Relaxed structures: Sr6S5Se

Films of Sr6S5Se with (010) faces were cut to different thicknesses. Each has the bulk's composition, and bare surfaces. Indices refer to the conventional cell of the ordered crystal (C2/m). On the cubic axes of the simpler crystal in which S and Se aren't told apart, (010) is of the type {110}. The in-plane lattice was held at the bulk's, and all atoms relaxed.

Sr6S5Se (C2/m), relaxed in r2SCAN+rVV10:
{"group": "C2/m", "cell": {"a": 7.416, "b": 12.843, "c": 7.414, "beta": 109.48}, "sites": [["S", "2d", 0, 0.5, 0.5], ["S", "4g", 0, 0.3333, 0], ["S", "4h", 0, 0.1659, 0.5], ["Se", "2a", 0, 0, 0], ["Sr", "4i", 0.2456, 0.5, 0.2534], ["Sr", "8j", 0.2464, 0.3306, 0.7477]]}

The (010) surface of Sr6S5Se (C2/m), 6.4 Å film, relaxed in HSE06:
12
Lattice="7.4399 0 0 -2.4815 7.0154 0 0 0 17.3216" pbc="T T F"
S 0 0 6.562
Sr 4.937 1.723 6.622
S 2.479 3.508 6.562
Sr 0.021 5.293 6.622
S 3.72 0 8.661
Sr 1.266 1.735 8.661
Se -1.241 3.508 8.661
Sr 3.692 5.281 8.661
Sr 4.937 1.723 10.7
Sr 0.021 5.293 10.7
S 0 0 10.759
S 2.479 3.508 10.759

The (010) surface of Sr6S5Se (C2/m), 6.4 Å film, relaxed in PBEsol:
12
Lattice="7.3574 0 0 -2.454 6.9376 0 0 0 17.3216" pbc="T T F"
S 0 0 6.583
Sr 4.882 1.703 6.635
S 2.452 3.469 6.583
Sr 0.021 5.235 6.635
S 3.679 0 8.661
Sr 1.253 1.715 8.661
Se -1.227 3.469 8.661
Sr 3.651 5.222 8.661
S 0 0 10.738
Sr 4.882 1.703 10.687
S 2.452 3.469 10.738
Sr 0.021 5.235 10.687

The (010) surface of Sr6S5Se (C2/m), 6.4 Å film, relaxed in r2SCAN:
12
Lattice="7.4481 0.0001 0 -2.4841 7.0231 0 0 0 17.3216" pbc="T T F"
S 0 0 6.56
Sr 4.943 1.725 6.614
S 2.482 3.512 6.56
Sr 0.021 5.298 6.614
S 3.724 0 8.661
Sr 1.267 1.737 8.661
Se -1.242 3.512 8.661
Sr 3.697 5.286 8.661
Sr 4.943 1.725 10.707
Sr 0.021 5.298 10.707
S 0 0 10.761
S 2.482 3.512 10.761

The (010) surface of Sr6S5Se (C2/m), 6.4 Å film, relaxed in r2SCAN+rVV10:
12
Lattice="7.4144 0.0001 0 -2.4729 6.9912 0 0 0 17.3216" pbc="T T F"
S 0 0 6.563
Sr 4.921 1.717 6.613
S 2.471 3.496 6.563
Sr 0.021 5.274 6.613
S 3.707 0 8.661
Sr 1.262 1.729 8.661
Se -1.236 3.496 8.661
Sr 3.679 5.262 8.661
Sr 4.921 1.717 10.708
Sr 0.021 5.274 10.708
S 0 0 10.759
S 2.471 3.496 10.759

The (010) surface of Sr6S5Se (C2/m), 12.7 Å film, relaxed in HSE06:
24
Lattice="7.4399 0 0 -2.4815 7.0154 0 0 0 23.6943" pbc="T T F"
S 0 0 6.529
S 2.479 3.508 6.531
Sr 4.938 1.725 6.622
Sr 0.021 5.29 6.622
Sr 1.272 1.729 8.519
Sr 3.687 5.286 8.519
S 3.72 0 8.588
Se -1.241 3.508 8.614
S 0 0 10.786
S 2.479 3.508 10.776
Sr 4.954 1.729 10.864
Sr 0.004 5.286 10.864
Sr 1.245 1.778 12.831
Sr 3.713 5.237 12.831
S 3.72 0 12.918
S -1.241 3.508 12.909
Se 0 0 15.081
S 2.479 3.508 15.107
Sr 4.928 1.778 15.176
Sr 0.031 5.237 15.176
Sr 1.261 1.783 17.072
Sr 3.697 5.233 17.072
S 3.72 0 17.164
S -1.241 3.508 17.165

The (010) surface of Sr6S5Se (C2/m), 12.7 Å film, relaxed in PBEsol:
24
Lattice="7.3574 0 0 -2.454 6.9376 0 0 0 23.6943" pbc="T T F"
S 0 0 6.59
S 2.452 3.469 6.592
Sr 4.882 1.705 6.67
Sr 0.021 5.233 6.67
S 3.679 0 8.63
Sr 1.257 1.71 8.567
Sr 3.646 5.228 8.567
Se -1.227 3.469 8.651
S 0 0 10.798
S 2.452 3.469 10.785
Sr 4.898 1.71 10.87
Sr 0.006 5.228 10.87
Sr 1.233 1.759 12.825
Sr 3.671 5.178 12.825
S 3.679 0 12.91
S -1.227 3.469 12.896
Se 0 0 15.043
Sr 4.873 1.759 15.128
S 2.452 3.469 15.064
Sr 0.03 5.179 15.128
Sr 1.248 1.764 17.025
Sr 3.655 5.174 17.025
S 3.679 0 17.103
S -1.227 3.469 17.105

The (010) surface of Sr6S5Se (C2/m), 12.7 Å film, relaxed in r2SCAN:
24
Lattice="7.4481 0.0001 0 -2.4841 7.0231 0 0 0 23.6943" pbc="T T F"
S 0 0 6.525
S 2.482 3.512 6.527
Sr 4.943 1.727 6.611
Sr 0.021 5.296 6.611
Sr 1.272 1.732 8.522
Sr 3.692 5.291 8.522
S 3.724 0 8.589
Se -1.242 3.512 8.611
S 0 0 10.784
S 2.482 3.512 10.773
Sr 4.959 1.732 10.858
Sr 0.005 5.291 10.858
Sr 1.247 1.78 12.836
Sr 3.717 5.243 12.836
S 3.724 0 12.921
S -1.242 3.512 12.911
Se 0 0 15.084
S 2.482 3.512 15.105
Sr 4.934 1.78 15.173
Sr 0.03 5.243 15.173
Sr 1.263 1.785 17.083
Sr 3.701 5.238 17.083
S 3.724 0 17.167
S -1.242 3.512 17.169

The (010) surface of Sr6S5Se (C2/m), 12.7 Å film, relaxed in r2SCAN+rVV10:
24
Lattice="7.4144 0.0001 0 -2.4729 6.9912 0 0 0 23.6943" pbc="T T F"
S 0 0 6.541
S 2.471 3.496 6.543
Sr 4.921 1.719 6.623
Sr 0.021 5.272 6.623
Sr 1.266 1.724 8.541
Sr 3.675 5.268 8.541
S 3.707 0 8.608
Se -1.236 3.496 8.627
S 0 0 10.786
S 2.471 3.496 10.774
Sr 4.936 1.723 10.859
Sr 0.006 5.268 10.859
Sr 1.242 1.772 12.835
Sr 3.699 5.219 12.835
S 3.707 0 12.92
S -1.236 3.496 12.908
Se 0 0 15.068
S 2.471 3.496 15.086
Sr 4.912 1.772 15.154
Sr 0.03 5.219 15.154
Sr 1.257 1.777 17.072
Sr 3.684 5.215 17.072
S 3.707 0 17.151
S -1.236 3.496 17.153

The (010) surface of Sr6S5Se (C2/m), 19.1 Å film, relaxed in HSE06:
36
Lattice="7.4399 0 0 -2.4815 7.0154 0 0 0 30.067" pbc="T T F"
S 0 0 6.494
S 2.479 3.508 6.496
Sr 4.938 1.725 6.583
Sr 0.021 5.291 6.583
Sr 1.271 1.73 8.491
Sr 3.687 5.286 8.491
S 3.72 0 8.553
Se -1.241 3.508 8.576
S 0 0 10.745
S 2.479 3.508 10.738
Sr 4.954 1.728 10.809
Sr 0.005 5.288 10.809
Sr 1.247 1.779 12.834
Sr 3.711 5.237 12.834
S 3.72 0 12.891
S -1.241 3.508 12.881
Se 0 0 15.034
Sr 4.92 1.787 15.034
S 2.479 3.508 15.034
Sr 0.038 5.229 15.034
S 3.72 0 17.176
Sr 1.247 1.779 17.233
S -1.241 3.508 17.186
Sr 3.711 5.237 17.233
S 0 0 19.322
Sr 4.954 1.728 19.258
S 2.479 3.508 19.329
Sr 0.005 5.288 19.258
S 3.72 0 21.514
Se -1.241 3.508 21.491
Sr 1.271 1.73 21.576
Sr 3.687 5.286 21.576
Sr 4.938 1.725 23.484
Sr 0.021 5.291 23.484
S 0 0 23.573
S 2.479 3.508 23.571

The (010) surface of Sr6S5Se (C2/m), 19.1 Å film, relaxed in PBEsol:
36
Lattice="7.3574 0 0 -2.454 6.9376 0 0 0 30.067" pbc="T T F"
S 0 0 6.589
S 2.452 3.469 6.591
Sr 4.882 1.705 6.666
Sr 0.021 5.233 6.666
S 3.679 0 8.631
Sr 1.257 1.71 8.573
Se -1.227 3.469 8.649
Sr 3.647 5.227 8.573
S 0 0 10.793
S 2.452 3.469 10.783
Sr 4.898 1.708 10.853
Sr 0.006 5.229 10.853
S 3.679 0 12.918
Sr 1.234 1.759 12.86
S -1.227 3.469 12.905
Sr 3.669 5.179 12.86
Se 0 0 15.034
Sr 4.867 1.767 15.034
S 2.452 3.469 15.034
Sr 0.036 5.171 15.034
S 3.679 0 17.149
Sr 1.234 1.759 17.207
S -1.227 3.469 17.162
Sr 3.669 5.179 17.207
Sr 4.898 1.708 19.214
Sr 0.006 5.229 19.214
S 0 0 19.274
S 2.452 3.469 19.284
S 3.679 0 21.436
Se -1.227 3.469 21.418
Sr 1.257 1.71 21.494
Sr 3.647 5.227 21.494
Sr 4.882 1.705 23.401
Sr 0.021 5.233 23.401
S 0 0 23.478
S 2.452 3.469 23.476

The (010) surface of Sr6S5Se (C2/m), 19.1 Å film, relaxed in r2SCAN:
36
Lattice="7.4481 0.0001 0 -2.4841 7.0231 0 0 0 30.067" pbc="T T F"
S 0 0 6.486
S 2.482 3.512 6.487
Sr 4.943 1.727 6.569
Sr 0.021 5.297 6.569
Sr 1.272 1.732 8.49
Sr 3.692 5.291 8.49
S 3.724 0 8.551
Se -1.242 3.512 8.57
S 0 0 10.74
S 2.482 3.512 10.732
Sr 4.959 1.73 10.801
Sr 0.005 5.293 10.801
Sr 1.249 1.78 12.834
Sr 3.715 5.243 12.834
S 3.724 0 12.889
S -1.242 3.512 12.879
Se 0 0 15.034
Sr 4.927 1.788 15.034
S 2.482 3.512 15.034
Sr 0.037 5.236 15.034
S 3.724 0 17.178
Sr 1.249 1.78 17.233
S -1.242 3.512 17.188
Sr 3.715 5.243 17.233
S 0 0 19.327
Sr 4.959 1.73 19.266
S 2.482 3.512 19.335
Sr 0.005 5.293 19.266
S 3.724 0 21.516
Se -1.242 3.512 21.497
Sr 1.272 1.732 21.577
Sr 3.692 5.291 21.577
Sr 4.943 1.727 23.498
Sr 0.021 5.297 23.498
S 0 0 23.581
S 2.482 3.512 23.58

The (010) surface of Sr6S5Se (C2/m), 19.1 Å film, relaxed in r2SCAN+rVV10:
36
Lattice="7.4144 0.0001 0 -2.4729 6.9912 0 0 0 30.067" pbc="T T F"
S 0 0 6.516
S 2.471 3.496 6.518
Sr 4.921 1.719 6.594
Sr 0.021 5.273 6.594
Sr 1.266 1.724 8.523
Sr 3.676 5.267 8.523
S 3.707 0 8.583
Se -1.236 3.496 8.6
S 2.471 3.496 10.749
S 0 0 10.758
Sr 4.936 1.722 10.818
Sr 0.006 5.269 10.818
Sr 1.243 1.772 12.845
Sr 3.698 5.219 12.845
S 3.707 0 12.901
S -1.236 3.496 12.889
Se 0 0 15.034
Sr 4.906 1.779 15.034
S 2.471 3.496 15.034
Sr 0.036 5.212 15.034
S 3.707 0 17.166
Sr 1.243 1.772 17.222
S -1.236 3.496 17.178
Sr 3.698 5.219 17.222
Sr 4.936 1.722 19.249
Sr 0.006 5.269 19.249
S 0 0 19.309
S 2.471 3.496 19.318
S 3.707 0 21.484
Sr 1.266 1.724 21.544
Se -1.236 3.496 21.467
Sr 3.676 5.267 21.544
Sr 4.921 1.719 23.473
S 2.471 3.496 23.549
Sr 0.021 5.273 23.473
S 0 0 23.551
